Relaxed structures: RbSbTe2

In RbSbTe2, every Rb atom was replaced by Na, K, Cs or Tl. Each began in the structure of RbSbTe2, and the atoms and the lattice relaxed within its symmetry.

RbSbTe2 (R3m), relaxed in PBEsol (VASP):
{"group": "R3m", "cell": {"a": 4.446, "c": 25.554}, "sites": [["Rb", "3a", 0, 0, 0.9999], ["Sb", "3a", 0, 0, 0.8325], ["Te", "3a", 0, 0, 0.2323], ["Te", "3a", 0, 0, 0.433]]}

RbSbTe2 (R3m), relaxed in PBE0 (VASP):
{"group": "R3m", "cell": {"a": 4.463, "c": 25.916}, "sites": [["Rb", "3a", 0, 0, 0], ["Sb", "3a", 0, 0, 0.1675], ["Te", "3a", 0, 0, 0.5659], ["Te", "3a", 0, 0, 0.7689]]}

RbSbTe2 (R3m), relaxed in HSE06 (VASP):
{"group": "R3m", "cell": {"a": 4.478, "c": 25.865}, "sites": [["Rb", "3a", 0, 0, 0], ["Sb", "3a", 0, 0, 0.8325], ["Te", "3a", 0, 0, 0.231], ["Te", "3a", 0, 0, 0.4342]]}

RbSbTe2 (R3m), relaxed in vdW-DF2 (SIESTA):
{"group": "R3m", "cell": {"a": 4.724, "c": 26.396}, "sites": [["Rb", "3a", 0, 0, 0.9997], ["Sb", "3a", 0, 0, 0.1676], ["Te", "3a", 0, 0, 0.5693], ["Te", "3a", 0, 0, 0.7657]]}

NaSbTe2 (R3m), relaxed in PBEsol (VASP):
{"group": "R3m", "cell": {"a": 4.328, "c": 23.241}, "sites": [["Na", "3a", 0, 0, 0.9996], ["Sb", "3a", 0, 0, 0.1676], ["Te", "3a", 0, 0, 0.5768], ["Te", "3a", 0, 0, 0.7583]]}

NaSbTe2 (R3m), relaxed in PBE0 (VASP):
{"group": "R3m", "cell": {"a": 4.335, "c": 23.491}, "sites": [["Na", "3a", 0, 0, 0.0004], ["Sb", "3a", 0, 0, 0.8324], ["Te", "3a", 0, 0, 0.2406], ["Te", "3a", 0, 0, 0.4243]]}

NaSbTe2 (R3m), relaxed in HSE06 (VASP):
{"group": "R3m", "cell": {"a": 4.348, "c": 23.442}, "sites": [["Na", "3a", 0, 0, 0.0004], ["Sb", "3a", 0, 0, 0.8324], ["Te", "3a", 0, 0, 0.2406], ["Te", "3a", 0, 0, 0.4243]]}

KSbTe2 (R3m), relaxed in PBEsol (VASP):
{"group": "R3m", "cell": {"a": 4.414, "c": 24.816}, "sites": [["K", "3a", 0, 0, 0], ["Sb", "3a", 0, 0, 0.1675], ["Te", "3a", 0, 0, 0.5698], ["Te", "3a", 0, 0, 0.7651]]}

KSbTe2 (R3m), relaxed in PBE0 (VASP):
{"group": "R3m", "cell": {"a": 4.428, "c": 25.153}, "sites": [["K", "3a", 0, 0, 0.0001], ["Sb", "3a", 0, 0, 0.8325], ["Te", "3a", 0, 0, 0.2338], ["Te", "3a", 0, 0, 0.4314]]}

KSbTe2 (R3m), relaxed in HSE06 (VASP):
{"group": "R3m", "cell": {"a": 4.442, "c": 25.106}, "sites": [["K", "3a", 0, 0, 0.9999], ["Sb", "3a", 0, 0, 0.1675], ["Te", "3a", 0, 0, 0.5686], ["Te", "3a", 0, 0, 0.7663]]}

CsSbTe2 (R3m), relaxed in PBEsol (VASP):
{"group": "R3m", "cell": {"a": 4.474, "c": 26.46}, "sites": [["Cs", "3a", 0, 0, 0.0002], ["Sb", "3a", 0, 0, 0.1675], ["Te", "3a", 0, 0, 0.5642], ["Te", "3a", 0, 0, 0.7705]]}

CsSbTe2 (R3m), relaxed in PBE0 (VASP):
{"group": "R3m", "cell": {"a": 4.494, "c": 26.881}, "sites": [["Cs", "3a", 0, 0, 0], ["Sb", "3a", 0, 0, 0.8325], ["Te", "3a", 0, 0, 0.2282], ["Te", "3a", 0, 0, 0.437]]}

CsSbTe2 (R3m), relaxed in vdW-DF2 (SIESTA):
{"group": "R3m", "cell": {"a": 4.765, "c": 27.353}, "sites": [["Cs", "3a", 0, 0, 0.9997], ["Sb", "3a", 0, 0, 0.1676], ["Te", "3a", 0, 0, 0.566], ["Te", "3a", 0, 0, 0.7689]]}

TlSbTe2 (R3m), relaxed in PBEsol (VASP):
{"group": "R3m", "cell": {"a": 4.347, "c": 24.096}, "sites": [["Sb", "3a", 0, 0, 0.8325], ["Te", "3a", 0, 0, 0.2378], ["Te", "3a", 0, 0, 0.4251], ["Tl", "3a", 0, 0, 0.0023]]}

TlSbTe2 (R3m), relaxed in r2SCAN (VASP):
{"group": "R3m", "cell": {"a": 4.408, "c": 24.735}, "sites": [["Sb", "3a", 0, 0, 0.1676], ["Te", "3a", 0, 0, 0.5738], ["Te", "3a", 0, 0, 0.765], ["Tl", "3a", 0, 0, 0.9958]]}

TlSbTe2 (R3m), relaxed in PBE0 (VASP):
{"group": "R3m", "cell": {"a": 4.371, "c": 24.895}, "sites": [["Sb", "3a", 0, 0, 0.1677], ["Te", "3a", 0, 0, 0.573], ["Te", "3a", 0, 0, 0.7667], ["Tl", "3a", 0, 0, 0.9949]]}

KSbTe2 (R3m), held on the lattice of RbSbTe2, relaxed in PBEsol (VASP):
{"group": "R3m", "cell": {"a": 4.446, "c": 25.553}, "sites": [["K", "3a", 0, 0, 0.0001], ["Sb", "3a", 0, 0, 0.8325], ["Te", "3a", 0, 0, 0.2333], ["Te", "3a", 0, 0, 0.4318]]}

KSbTe2 (R3m), held on the lattice of RbSbTe2, relaxed in r2SCAN (VASP):
{"group": "R3m", "cell": {"a": 4.502, "c": 25.871}, "sites": [["K", "3a", 0, 0, 0.0001], ["Sb", "3a", 0, 0, 0.8325], ["Te", "3a", 0, 0, 0.2331], ["Te", "3a", 0, 0, 0.432]]}

KSbTe2 (R3m), held on the lattice of RbSbTe2, relaxed in PBE0 (VASP):
{"group": "R3m", "cell": {"a": 4.463, "c": 25.914}, "sites": [["K", "3a", 0, 0, 0.9998], ["Sb", "3a", 0, 0, 0.1675], ["Te", "3a", 0, 0, 0.5671], ["Te", "3a", 0, 0, 0.7679]]}

KSbTe2 (R3m), held on the lattice of RbSbTe2, relaxed in HSE06 (VASP):
{"group": "R3m", "cell": {"a": 4.477, "c": 25.865}, "sites": [["K", "3a", 0, 0, 0.0002], ["Sb", "3a", 0, 0, 0.8325], ["Te", "3a", 0, 0, 0.2321], ["Te", "3a", 0, 0, 0.433]]}
